Relaxed structures: Y3N2

In Y3N2, every N atom was replaced by O or As. Each began in the structure of Y3N2, and the atoms and the lattice relaxed within its symmetry.

Y3N2 (R-3m), relaxed in r2SCAN (our DFT code):
{"group": "R-3m", "cell": {"a": 3.488, "c": 26.371}, "sites": [["N", "6c", 0, 0, 0.3887], ["Y", "3a", 0, 0, 0], ["Y", "6c", 0, 0, 0.2301]]}

Y3N2 (R-3m), relaxed in PBEsol (our DFT code):
{"group": "R-3m", "cell": {"a": 3.452, "c": 26.183}, "sites": [["N", "6c", 0, 0, 0.389], ["Y", "3a", 0, 0, 0], ["Y", "6c", 0, 0, 0.2305]]}

Y3N2 (R-3m), relaxed in vdW-DF3-opt1 (Quantum ESPRESSO):
{"group": "R-3m", "cell": {"a": 3.459, "c": 26.175}, "sites": [["N", "6c", 0, 0, 0.389], ["Y", "3a", 0, 0, 0], ["Y", "6c", 0, 0, 0.23]]}

Y3N2 (R-3m), relaxed in LDA (VASP):
{"group": "R-3m", "cell": {"a": 3.421, "c": 25.975}, "sites": [["N", "6c", 0, 0, 0.3891], ["Y", "3a", 0, 0, 0], ["Y", "6c", 0, 0, 0.2304]]}

Y3N2 (R-3m), relaxed in r2SCAN+rVV10 (our DFT code):
{"group": "R-3m", "cell": {"a": 3.478, "c": 26.29}, "sites": [["N", "6c", 0, 0, 0.3887], ["Y", "3a", 0, 0, 0], ["Y", "6c", 0, 0, 0.2299]]}

Y3N2 (R-3m), relaxed in HSE06 (our DFT code):
{"group": "R-3m", "cell": {"a": 3.477, "c": 26.306}, "sites": [["N", "6c", 0, 0, 0.3889], ["Y", "3a", 0, 0, 0], ["Y", "6c", 0, 0, 0.2302]]}

Y3O2 (R-3m), relaxed in PBEsol (our DFT code):
{"group": "R-3m", "cell": {"a": 3.448, "c": 25.22}, "sites": [["O", "6c", 0, 0, 0.3829], ["Y", "3a", 0, 0, 0], ["Y", "6c", 0, 0, 0.2243]]}

Y3O2 (R-3m), relaxed in vdW-DF3-opt1 (Quantum ESPRESSO):
{"group": "R-3m", "cell": {"a": 3.453, "c": 25.273}, "sites": [["O", "6c", 0, 0, 0.3826], ["Y", "3a", 0, 0, 0], ["Y", "6c", 0, 0, 0.2238]]}

Y3O2 (R-3m), relaxed in LDA (VASP):
{"group": "R-3m", "cell": {"a": 3.411, "c": 24.978}, "sites": [["O", "6c", 0, 0, 0.3836], ["Y", "3a", 0, 0, 0], ["Y", "6c", 0, 0, 0.2247]]}

Y3O2 (R-3m), relaxed in r2SCAN+rVV10 (our DFT code):
{"group": "R-3m", "cell": {"a": 3.484, "c": 25.371}, "sites": [["O", "6c", 0, 0, 0.3809], ["Y", "3a", 0, 0, 0], ["Y", "6c", 0, 0, 0.2233]]}

Y3As2 (R-3m), relaxed in PBEsol (our DFT code):
{"group": "R-3m", "cell": {"a": 4.005, "c": 29.039}, "sites": [["As", "6c", 0, 0, 0.3914], ["Y", "3a", 0, 0, 0], ["Y", "6c", 0, 0, 0.2213]]}

Y3As2 (R-3m), relaxed in vdW-DF3-opt1 (Quantum ESPRESSO):
{"group": "R-3m", "cell": {"a": 4.009, "c": 29.019}, "sites": [["As", "6c", 0, 0, 0.3915], ["Y", "3a", 0, 0, 0], ["Y", "6c", 0, 0, 0.2209]]}

Y3As2 (R-3m), relaxed in LDA (VASP):
{"group": "R-3m", "cell": {"a": 3.973, "c": 28.771}, "sites": [["As", "6c", 0, 0, 0.3915], ["Y", "3a", 0, 0, 0], ["Y", "6c", 0, 0, 0.221]]}

Y3As2 (R-3m), relaxed in r2SCAN+rVV10 (our DFT code):
{"group": "R-3m", "cell": {"a": 4.045, "c": 29.336}, "sites": [["As", "6c", 0, 0, 0.3913], ["Y", "3a", 0, 0, 0], ["Y", "6c", 0, 0, 0.2213]]}

Y3As2 (R-3m), relaxed in HSE06 (our DFT code):
{"group": "R-3m", "cell": {"a": 4.052, "c": 29.414}, "sites": [["As", "6c", 0, 0, 0.3912], ["Y", "3a", 0, 0, 0], ["Y", "6c", 0, 0, 0.2215]]}

Y3O2 (R-3m), held on the lattice of Y3N2, relaxed in r2SCAN (our DFT code):
{"group": "R-3m", "cell": {"a": 3.488, "c": 26.372}, "sites": [["O", "6c", 0, 0, 0.3796], ["Y", "3a", 0, 0, 0], ["Y", "6c", 0, 0, 0.2234]]}

Y3O2 (R-3m), held on the lattice of Y3N2, relaxed in PBEsol (our DFT code):
{"group": "R-3m", "cell": {"a": 3.452, "c": 26.183}, "sites": [["O", "6c", 0, 0, 0.3817], ["Y", "3a", 0, 0, 0], ["Y", "6c", 0, 0, 0.225]]}

Y3O2 (R-3m), held on the lattice of Y3N2, relaxed in vdW-DF3-opt1 (Quantum ESPRESSO):
{"group": "R-3m", "cell": {"a": 3.459, "c": 26.176}, "sites": [["O", "6c", 0, 0, 0.3815], ["Y", "3a", 0, 0, 0], ["Y", "6c", 0, 0, 0.2243]]}

Y3O2 (R-3m), held on the lattice of Y3N2, relaxed in LDA (VASP):
{"group": "R-3m", "cell": {"a": 3.421, "c": 25.974}, "sites": [["O", "6c", 0, 0, 0.3824], ["Y", "3a", 0, 0, 0], ["Y", "6c", 0, 0, 0.2257]]}

Y3O2 (R-3m), held on the lattice of Y3N2, relaxed in r2SCAN+rVV10 (our DFT code):
{"group": "R-3m", "cell": {"a": 3.478, "c": 26.291}, "sites": [["O", "6c", 0, 0, 0.38], ["Y", "3a", 0, 0, 0], ["Y", "6c", 0, 0, 0.2236]]}
